Relaxed structures: W3MoTe8

The amount of Bi in W3MoTe8 was varied, by putting it in place of one Te atom (site 6 of 8) in cells of 24 and 12 atoms. In each cell the atoms and the lattice relaxed.

Bi substituting for Te (site 6 of 8) in W3MoTe8 (Pm), 6.25% Bi, relaxed in PBE+D3(BJ) (GPAW):
24
Lattice="0 -6.9527 0 6.2778 -3.4764 -0.1922 -0.4201 3.4764 13.3793" pbc="T T T"
W 0.43 -6.952 0.172
W 0.43 -3.477 0.172
Te 4.287 -6.946 1.363
Te 4.287 -3.483 1.363
Te 1.118 -1.738 2.13
Bi 1.119 -5.215 2.302
Te 3.986 -5.215 4.564
Te 3.979 -1.738 4.564
Te 0.858 -3.473 5.345
Te 0.858 -0.003 5.345
W 3.386 -6.951 6.56
W 3.386 -3.478 6.56
W 5.622 -5.215 6.738
W 5.628 -1.738 6.726
Te 1.876 -5.215 8.148
Te 1.876 -1.738 8.149
Te 5.032 -6.956 8.725
Te 5.032 -3.473 8.725
Te 1.572 -3.48 11.33
Te 1.572 0.003 11.33
Te 4.691 -5.215 11.901
Te 4.69 -1.738 11.897
Mo 2.244 -1.738 13.274
Mo 2.256 1.738 13.287

Bi substituting for Te (site 6 of 8) in W3MoTe8 (Pm), 12.5% Bi, relaxed in PBE+D3(BJ) (GPAW):
12
Lattice="0 -3.4685 0 -6.2805 0 0.0197 0.0461 0 -13.3737" pbc="T T T"
W -5.958 0 -13.179
Te -2.149 0 -11.897
Bi -5.291 -1.734 -11.02
Te -1.875 -1.734 -8.68
Te -4.984 0 -7.976
W -2.501 0 -6.691
W -0.27 -1.734 -6.473
Te -4.057 -1.734 -5.154
Te -0.906 0 -4.487
Te -4.395 0 -1.998
Te -1.267 -1.734 -1.326
Mo -3.757 -1.734 -0.032
